Relaxed structures: Pb5S4Se

Films of Pb5S4Se with (100) faces were cut to different thicknesses. Each has the bulk's composition, and bare surfaces. Indices refer to the conventional cell of the ordered crystal (I4/mmm). On the cubic axes of the simpler crystal in which S and Se aren't told apart, (100) is of the type {110}. The in-plane lattice was held at the bulk's, and all atoms relaxed.

The (100) surface of Pb5S4Se (I4/mmm), 4.2 Å film, relaxed in LDA (Quantum ESPRESSO):
20
Lattice="29.393 0 0 0 4.1598 0 0 0 15.0842" pbc="T T F"
Pb 3.065 2.08 6.322
Pb 26.328 2.08 6.322
Se 0 2.08 6.392
Pb 8.861 2.08 6.582
Pb 20.532 2.08 6.582
S 5.931 2.08 6.823
S 23.462 2.08 6.823
Pb 14.697 2.08 6.859
S 11.743 2.08 7.082
S 17.65 2.08 7.082
S 2.953 0 8.002
S 26.44 0 8.002
Pb 0 0 8.226
S 8.766 0 8.261
S 20.627 0 8.261
Pb 5.835 0 8.503
Pb 23.558 0 8.503
Se 14.697 0 8.692
Pb 11.632 0 8.762
Pb 17.761 0 8.762

The (100) surface of Pb5S4Se (I4/mmm), 6.3 Å film, relaxed in LDA (Quantum ESPRESSO):
30
Lattice="29.393 0 0 0 4.1598 0 0 0 17.1684" pbc="T T F"
Pb 14.697 2.08 6.492
Se 0 2.08 6.59
Pb 3.182 2.08 6.637
S 5.838 2.08 6.645
Pb 9.036 2.08 6.631
S 11.728 2.08 6.617
S 17.665 2.08 6.617
Pb 20.357 2.08 6.631
S 23.555 2.08 6.645
Pb 26.211 2.08 6.637
Pb 0 0 8.584
S 3.003 0 8.584
Pb 5.942 0 8.584
S 8.891 0 8.584
Pb 11.772 0 8.584
Se 14.697 0 8.584
Pb 17.621 0 8.584
S 20.502 0 8.584
Pb 23.451 0 8.584
S 26.39 0 8.584
Pb 3.182 2.08 10.532
S 5.838 2.08 10.523
Pb 9.036 2.08 10.537
Pb 20.357 2.08 10.537
S 23.555 2.08 10.523
Pb 26.211 2.08 10.532
Se 0 2.08 10.578
S 11.728 2.08 10.551
S 17.665 2.08 10.551
Pb 14.697 2.08 10.676

The (100) surface of Pb5S4Se (I4/mmm), 8.3 Å film, relaxed in LDA (Quantum ESPRESSO):
40
Lattice="29.393 0 0 0 4.1598 0 0 0 19.2526" pbc="T T F"
Se 0 2.08 6.149
Pb 3.064 2.08 6.297
Pb 26.329 2.08 6.297
Pb 8.869 2.08 6.602
Pb 20.524 2.08 6.602
S 5.947 2.08 6.692
S 23.446 2.08 6.692
Pb 14.697 2.08 6.815
S 11.763 2.08 6.997
S 17.63 2.08 6.997
Pb 0 0 8.035
S 2.937 0 8.018
S 26.456 0 8.018
S 8.767 0 8.326
S 20.626 0 8.326
Pb 5.861 0 8.428
Pb 23.532 0 8.428
Pb 11.678 0 8.733
Se 14.697 0 8.688
Pb 17.715 0 8.733
Pb 3.018 2.08 10.519
Pb 26.375 2.08 10.519
Se 0 2.08 10.565
Pb 8.836 2.08 10.825
Pb 20.557 2.08 10.825
S 5.93 2.08 10.927
S 23.463 2.08 10.927
S 11.759 2.08 11.235
Pb 14.697 2.08 11.218
S 17.634 2.08 11.235
S 2.933 0 12.256
S 26.46 0 12.256
Pb 0 0 12.437
S 8.75 0 12.56
S 20.643 0 12.56
Pb 5.828 0 12.651
Pb 23.565 0 12.651
Pb 11.632 0 12.956
Pb 17.761 0 12.956
Se 14.697 0 13.104
